ZnAl6SnN8 (P-42m)

The starting structure is that of GaAl3N4 (P-43m), with Ga replaced by equal parts of Zn and Sn in one ordered arrangement.

The geometry is from r2SCAN (our DFT code, 500 eV cutoff) under symmetry constraints. Single-point runs followed with the hybrid HSE06 (VASP). Values from PBEsol (our DFT code) follow a separate relaxation.

Computing times, on virtual CPUs of a shared AMD EPYC server
Method | k-points | One run
r2SCAN (our DFT code) | 6×6×3 | 65 s on 1 CPU
PBEsol (our DFT code) | 6×6×3 | 24 s on 1 CPU
mBJ (VASP) | 6×6×3 | not given
TASK (VASP) | 6×6×3 | not given
HSE06 (VASP) | 3×3×2 | not given
HISS (our DFT code) | 3×3×2 | 56 s on 1 CPU
One run is the wall time to compute the 16-atom cell from scratch, at fixed geometry with those k-points, plus any analysis of its bands, orbitals and charges, which differs between methods.

For the thermal conductivity, force constants were fitted to randomly displaced supercells, with k-meshes of their own, for the phonons' Boltzmann equation with three-phonon, four-phonon and isotope scattering. The crystal is perfect, ordered and at its 0 K volume, and conduction and scattering by electrons are left out. With r2SCAN or PBEsol, half of about 90 measured crystals came within a fifth and nine in ten within a factor of 2, not counting the softest and most anharmonic, for which no value is given. A learned potential lacks long-range dipole forces, and is typically 10 to 25% from DFT.

The crystal is tetragonal, P-42m (No. 111), with a = 4.486 Å, c = 8.861 Å. Its sites are N 4n (0.262, 0.262, 0.369), 4n (0.264, 0.736, 0.132); Al 4m (0, 1/2, 0.262), 1d (1/2, 1/2, 0), 1b (1/2, 1/2, 1/2); Zn 1c (0, 0, 1/2); Sn 1a (0, 0, 0).

Property | r2SCAN | HSE06 | PBEsol
Band gap (eV) | 2.39 | 3.24 | 1.89
Formation energy (eV/atom) | −1.178 | n/a | −1.058
Volume per atom (Å³) | 11.15 | n/a | 11.17
Mean lattice thermal conductivity at 300 K (W/(m K)) | 61.0 | n/a | 56.8
Mean static permittivity | n/a | n/a | 9.8
Bulk modulus (GPa) | n/a | n/a | 186

In r2SCAN the gap is indirect; the valence edge is mainly N p.

At 0 K, r2SCAN finds no imaginary vibration at the zone centre.